Crystal record: TiPd2Cu (I4/mmm)

This crystal was derived from HfPd2Cu (I4/mmm) by replacing Hf by Ti.

How was it computed?
The DFT code relaxed the cell in r2SCAN, with the DFT code's soft PAW datasets, plane waves to 500 eV, Gaussian smearing of 0.1 eV. A copy was also relaxed with the hybrid HSE06.

Computing times, on virtual CPUs of a shared AMD EPYC server
Method | k-points | One run
r2SCAN | 13×13×13 | 57 s on 1 CPU
r2SCAN+SOC | 13×13×13 | 1.7 min on 1 CPU
HSE06 | 11×11×11 | 38 s on 8 CPUs
HISS+SOC | 11×11×11 | 2.2 min on 16 CPUs
One run is the wall time to compute the 4-atom cell from scratch, at fixed geometry with those k-points, plus any analysis of its bands, orbitals and charges, which differs between methods.

The plasma energy is the unscreened one, from the bands' slopes on the Fermi surface, which was sampled on a fine grid of its own, and not on the k-mesh. It is not the plasmon's energy, which is shifted by transitions between bands. Among metals that have been measured, Drude fits to optical data mostly come within 10% of such values for simple and noble metals. They are up to about 40% lower for transition metals and their compounds, and lower still for strongly correlated ones. The mean over directions is a root mean square. The resistivity is only the part that phonons cause in a perfect, ordered crystal, by the Boltzmann equation with harmonic phonons and no thermal expansion. In tests, half of 74 compounds measured 1.1 to 2 times r2SCAN's value, or 1.2 to 2.1 times PBEsol's, in part from their defects. A quarter measured more, carbides often several times as much, and a few about a third less than was computed. The mean over directions is the inverse of the mean conductivity, and is near a polycrystal's value. HSE06 tends to make a metal's bands too wide and its moments too large, so a GGA is often nearer to measurement.

Where are the atoms?
The crystal is tetragonal (I4/mmm). Its primitive cell in extended XYZ format, in Å:
4
Lattice="-1.9474 1.9474 3.7088 1.9474 -1.9474 3.7088 1.9474 1.9474 -3.7088" pbc="T T T"
Cu 0 0 3.709
Pd 0 1.947 1.854
Pd 1.947 0 1.854
Ti 0 0 0

What does the calculation predict?
Property | Method and value
Formation energy (eV/atom) | r2SCAN gives −0.541, HSE06 gives −0.622
Volume per atom (Å³) | r2SCAN gives 14.07, HSE06 gives 14.09
Resistivity from phonons at 300 K (mean over directions), in μΩ cm | r2SCAN gives 11.7
Drude plasma energy (mean over directions), in eV | r2SCAN gives 4.27

It has no band gap in r2SCAN. It has none in HSE06 or HISS+SOC either.

What is known of its stability?
At 0 K, r2SCAN finds no imaginary vibration in a supercell of 500 atoms.